Monoclinic Zr2PtCo3Si2Ge2 from first principles

Zr2PtCo3Si2Ge2 was built from Zr2PtNi3Si4 (P-4m2) by replacing Ni by Co, then making a 2 + 2 superlattice of Si and Ge (100) planes.

r2SCAN: meta-GGA DFT (our DFT code), gave the structure
HSE06: hybrid DFT (our DFT code), relaxed for itself
PBEsol: plane-wave DFT (our DFT code), relaxed for itself

Computing times, on virtual CPUs of a shared AMD EPYC server
Method | k-points | One run
r2SCAN (our DFT code) | 8×4×3 | 2 min on 2 CPUs
r2SCAN (VASP) | 8×4×3 | not given
PBEsol (our DFT code) | 8×4×3 | 2.3 min on 1 CPU
MS0 (VASP) | 8×4×3 | not given
HISS (our DFT code) | 8×4×3 | 2.7 min on 8 CPUs
HSE06 (our DFT code) | 8×4×3 | 3.1 min on 8 CPUs
One run is the wall time to compute the 20-atom cell from scratch, at fixed geometry with those k-points, plus any analysis of its bands, orbitals and charges, which differs between methods.

The properties listed below are for a state with no moment on Co. HSE06 tends to make a metal's bands too wide and its moments too large, so a GGA is often nearer to measurement. The density of states is a broadened average over interpolated bands, and can be 20% or more from the value at the Fermi level itself.

Property | Method and value
Formation energy (eV/atom) | r2SCAN gives −0.640, HSE06 gives −0.605, PBEsol gives −0.751
Volume per atom (Å³) | r2SCAN gives 14.45, HSE06 gives 14.27, PBEsol gives 14.27
Density of states within 0.4 eV of E_F (states/eV per atom) | r2SCAN gives 0.48, HSE06 gives 0.31, PBEsol gives 0.53

It has no band gap in r2SCAN, and the states at the Fermi level are mainly Co d and Zr d. It has none in HISS or HSE06 either.

At 0 K, the machine-learned potential MACE-MPA-0 finds no imaginary vibration in a supercell of 40 atoms.

The crystal is monoclinic (Pm). Its primitive cell in fractional coordinates:
a, b, c = 3.887, 7.787, 9.547 Å; α, β, γ = 89.88°, 90°, 90°
Ge 0.5 0.7547 0.5046
Ge 0 0.4951 0.4957
Ge 0.5 0.4986 0.8475
Ge 0 0.7499 0.1524
Si 0.5 0.2429 0.497
Si 0 0.0071 0.5026
Si 0.5 0.0026 0.8542
Si 0 0.2485 0.146
Co 0 0.0024 0.9964
Co 0 0.4973 0.004
Co 0.5 0.0057 0.627
Co 0.5 0.492 0.616
Co 0 0.7578 0.3841
Co 0 0.2444 0.3729
Zr 0.5 0.0044 0.2627
Zr 0.5 0.4927 0.2625
Zr 0 0.7596 0.7375
Zr 0 0.2437 0.7375
Pt 0.5 0.7533 0.9958
Pt 0.5 0.2472 0.0036